Relaxed structures: WSSe

The S and Se atoms of WSSe were arranged in different patterns on the sites that they share. All patterns used one cell of 12 atoms with 8 of these sites, and the atoms and the lattice relaxed.

WSSe (P-6m2), P-6m2 order with 0% unlike pairs, relaxed in PBE+D3(BJ) (VASP):
{"group": "P-6m2", "cell": {"a": 3.214, "c": 12.465}, "sites": [["S", "2g", 0, 0, 0.3753], ["Se", "2i", "2/3", "1/3", 0.1373], ["W", "1a", 0, 0, 0], ["W", "1f", "2/3", "1/3", 0.5]]}

WSSe (P-6m2), P-6m2 order with 7% unlike pairs, relaxed in PBE+D3(BJ) (VASP):
{"group": "P-6m2", "cell": {"a": 3.215, "c": 24.926}, "sites": [["S", "2g", 0, 0, 0.0623], ["S", "2h", "1/3", "2/3", 0.3125], ["Se", "2g", 0, 0, 0.4313], ["Se", "2h", "1/3", "2/3", 0.1817], ["W", "1c", "1/3", "2/3", 0], ["W", "1d", "1/3", "2/3", 0.5], ["W", "2g", 0, 0, 0.2507]]}
